Relaxed structures: La5Rh2Bi

In La5Rh2Bi, one Bi atom in 4 was replaced by Sb or Pb. All runs used one cell of 32 atoms, in which the atoms and the lattice relaxed.

La5Rh2Bi (Fmmm), relaxed in r2SCAN+rVV10 (doubtful: the k-mesh, or the interpolation on it, may be too coarse):
{"group": "Fmmm", "cell": {"a": 11.471, "b": 11.587, "c": 13.944}, "sites": [["Bi", "8f", 0.25, 0.25, 0.25], ["La", "8e", 0.25, 0.25, 0], ["La", "16m", 0, 0.1557, 0.1346], ["La", "16n", 0.1575, 0, 0.3657], ["Rh", "8g", 0.1449, 0, 0], ["Rh", "8h", 0, 0.1462, 0.5]]}

Sb substituting for Bi in La5Rh2Bi (Fmmm), 1 in 4, relaxed in r2SCAN (doubtful: the k-mesh, or the interpolation on it, may be too coarse):
{"group": "C222", "cell": {"a": 11.65, "b": 14.021, "c": 11.512}, "sites": [["Bi", "2a", 0, 0, 0], ["Bi", "2c", 0, 0.5, 0.5], ["Bi", "2d", 0, 0, 0.5], ["La", "4g", 0, 0.2522, 0], ["La", "4h", 0, 0.2507, 0.5], ["La", "8l", 0.0937, 0.3856, 0.7516], ["La", "8l", 0.0943, 0.1171, 0.7503], ["La", "8l", 0.2489, 0.3843, 0.0906], ["La", "8l", 0.25, 0.1166, 0.4069], ["Rh", "4k", 0.25, 0.25, 0.6039], ["Rh", "4k", 0.25, 0.25, 0.8955], ["Rh", "8l", 0.103, 0.2508, 0.2495], ["Sb", "2b", 0, 0.5, 0]]}

Sb substituting for Bi in La5Rh2Bi (Fmmm), 1 in 4, relaxed in PBEsol (doubtful: the k-mesh, or the interpolation on it, may be too coarse):
{"group": "C222", "cell": {"a": 11.422, "b": 13.781, "c": 11.341}, "sites": [["Bi", "2a", 0, 0, 0], ["Bi", "2c", 0, 0.5, 0.5], ["Bi", "2d", 0, 0, 0.5], ["La", "4g", 0, 0.2524, 0], ["La", "4h", 0, 0.2505, 0.5], ["La", "8l", 0.0923, 0.3867, 0.7516], ["La", "8l", 0.0923, 0.1159, 0.7502], ["La", "8l", 0.2487, 0.3856, 0.0897], ["La", "8l", 0.2499, 0.3845, 0.4075], ["Rh", "4k", 0.25, 0.25, 0.6093], ["Rh", "4k", 0.25, 0.25, 0.8899], ["Rh", "8l", 0.1085, 0.2508, 0.2491], ["Sb", "2b", 0, 0.5, 0]]}

Sb substituting for Bi in La5Rh2Bi (Fmmm), 1 in 4, relaxed in r2SCAN+rVV10 (doubtful: the k-mesh, or the interpolation on it, may be too coarse):
{"group": "C222", "cell": {"a": 11.572, "b": 13.89, "c": 11.471}, "sites": [["Bi", "2a", 0, 0, 0], ["Bi", "2c", 0, 0.5, 0.5], ["Bi", "2d", 0, 0, 0.5], ["La", "4g", 0, 0.2522, 0], ["La", "4h", 0, 0.2505, 0.5], ["La", "8l", 0.0935, 0.3862, 0.7514], ["La", "8l", 0.0939, 0.116, 0.7503], ["La", "8l", 0.2489, 0.3852, 0.0911], ["La", "8l", 0.25, 0.1157, 0.4068], ["Rh", "4k", 0.25, 0.25, 0.6056], ["Rh", "4k", 0.25, 0.25, 0.8939], ["Rh", "8l", 0.1046, 0.2507, 0.2494], ["Sb", "2b", 0, 0.5, 0]]}

Pb substituting for Bi in La5Rh2Bi (Fmmm), 1 in 4, relaxed in r2SCAN (doubtful: the k-mesh, or the interpolation on it, may be too coarse):
{"group": "C222", "cell": {"a": 11.614, "b": 14.086, "c": 11.548}, "sites": [["Bi", "2a", 0, 0, 0], ["Bi", "2c", 0, 0.5, 0.5], ["Bi", "2d", 0, 0, 0.5], ["La", "4g", 0, 0.2516, 0], ["La", "4h", 0, 0.2498, 0.5], ["La", "8l", 0.0915, 0.3833, 0.7516], ["La", "8l", 0.0952, 0.1162, 0.7504], ["La", "8l", 0.2491, 0.3835, 0.0927], ["La", "8l", 0.2499, 0.1164, 0.4083], ["Pb", "2b", 0, 0.5, 0], ["Rh", "4k", 0.25, 0.25, 0.6035], ["Rh", "4k", 0.25, 0.25, 0.8952], ["Rh", "8l", 0.1025, 0.2503, 0.2513]]}

Pb substituting for Bi in La5Rh2Bi (Fmmm), 1 in 4, relaxed in PBEsol (doubtful: the k-mesh, or the interpolation on it, may be too coarse):
{"group": "C222", "cell": {"a": 11.403, "b": 13.848, "c": 11.371}, "sites": [["Bi", "2a", 0, 0, 0], ["Bi", "2c", 0, 0.5, 0.5], ["Bi", "2d", 0, 0, 0.5], ["La", "4g", 0, 0.2521, 0], ["La", "4h", 0, 0.2502, 0.5], ["La", "8l", 0.0913, 0.3845, 0.7511], ["La", "8l", 0.0927, 0.1154, 0.7503], ["La", "8l", 0.2496, 0.3847, 0.0911], ["La", "8l", 0.2499, 0.1152, 0.4085], ["Pb", "2b", 0, 0.5, 0], ["Rh", "4k", 0.25, 0.25, 0.6084], ["Rh", "4k", 0.25, 0.25, 0.89], ["Rh", "8l", 0.1085, 0.2498, 0.2509]]}

Pb substituting for Bi in La5Rh2Bi (Fmmm), 1 in 4, relaxed in r2SCAN+rVV10 (doubtful: the k-mesh, or the interpolation on it, may be too coarse):
{"group": "C222", "cell": {"a": 11.55, "b": 13.962, "c": 11.487}, "sites": [["Bi", "2a", 0, 0, 0], ["Bi", "2c", 0, 0.5, 0.5], ["Bi", "2d", 0, 0, 0.5], ["La", "4g", 0, 0.2522, 0], ["La", "4h", 0, 0.2504, 0.5], ["La", "8l", 0.0932, 0.3846, 0.7515], ["La", "8l", 0.0937, 0.1157, 0.7504], ["La", "8l", 0.2491, 0.3843, 0.0928], ["La", "8l", 0.25, 0.1156, 0.4081], ["Pb", "2b", 0, 0.5, 0], ["Rh", "4k", 0.25, 0.25, 0.6051], ["Rh", "4k", 0.25, 0.25, 0.8935], ["Rh", "8l", 0.1041, 0.25, 0.2514]]}
